Relaxed structures: In7P6As

In In7P6As, every In atom was replaced by Al or Ga. Each began in the structure of In7P6As, and the atoms and the lattice relaxed within its symmetry.

In7P6As (R3m), relaxed in LDA (VASP):
{"group": "R3m", "cell": {"a": 4.145, "c": 71.069}, "sites": [["As", "3a", 0, 0, 0.3931], ["In", "3a", 0, 0, 0.1436], ["In", "3a", 0, 0, 0.2853], ["In", "3a", 0, 0, 0.4297], ["In", "3a", 0, 0, 0.5714], ["In", "3a", 0, 0, 0.7131], ["In", "3a", 0, 0, 0.8575], ["In", "3a", 0, 0, 0.9993], ["P", "3a", 0, 0, 0.108], ["P", "3a", 0, 0, 0.2498], ["P", "3a", 0, 0, 0.5359], ["P", "3a", 0, 0, 0.6776], ["P", "3a", 0, 0, 0.822], ["P", "3a", 0, 0, 0.9637]]}

Al7P6As (R3m), relaxed in LDA (VASP):
{"group": "R3m", "cell": {"a": 3.869, "c": 66.331}, "sites": [["Al", "3a", 0, 0, 0.0008], ["Al", "3a", 0, 0, 0.1425], ["Al", "3a", 0, 0, 0.2869], ["Al", "3a", 0, 0, 0.4286], ["Al", "3a", 0, 0, 0.5702], ["Al", "3a", 0, 0, 0.7147], ["Al", "3a", 0, 0, 0.8564], ["As", "3a", 0, 0, 0.607], ["P", "3a", 0, 0, 0.0363], ["P", "3a", 0, 0, 0.178], ["P", "3a", 0, 0, 0.3224], ["P", "3a", 0, 0, 0.4641], ["P", "3a", 0, 0, 0.7502], ["P", "3a", 0, 0, 0.8919]]}

Ga7P6As (R3m), relaxed in PBEsol (Quantum ESPRESSO):
{"group": "R3m", "cell": {"a": 3.868, "c": 66.306}, "sites": [["As", "3a", 0, 0, 0.393], ["Ga", "3a", 0, 0, 0.1437], ["Ga", "3a", 0, 0, 0.2853], ["Ga", "3a", 0, 0, 0.4298], ["Ga", "3a", 0, 0, 0.5714], ["Ga", "3a", 0, 0, 0.713], ["Ga", "3a", 0, 0, 0.8576], ["Ga", "3a", 0, 0, 0.9992], ["P", "3a", 0, 0, 0.1081], ["P", "3a", 0, 0, 0.2498], ["P", "3a", 0, 0, 0.5359], ["P", "3a", 0, 0, 0.6775], ["P", "3a", 0, 0, 0.822], ["P", "3a", 0, 0, 0.9636]]}

Ga7P6As (R3m), relaxed in LDA (VASP):
{"group": "R3m", "cell": {"a": 3.837, "c": 65.773}, "sites": [["As", "3a", 0, 0, 0.607], ["Ga", "3a", 0, 0, 0.0008], ["Ga", "3a", 0, 0, 0.1425], ["Ga", "3a", 0, 0, 0.287], ["Ga", "3a", 0, 0, 0.4286], ["Ga", "3a", 0, 0, 0.5702], ["Ga", "3a", 0, 0, 0.7147], ["Ga", "3a", 0, 0, 0.8563], ["P", "3a", 0, 0, 0.0363], ["P", "3a", 0, 0, 0.178], ["P", "3a", 0, 0, 0.3224], ["P", "3a", 0, 0, 0.4641], ["P", "3a", 0, 0, 0.7502], ["P", "3a", 0, 0, 0.8919]]}
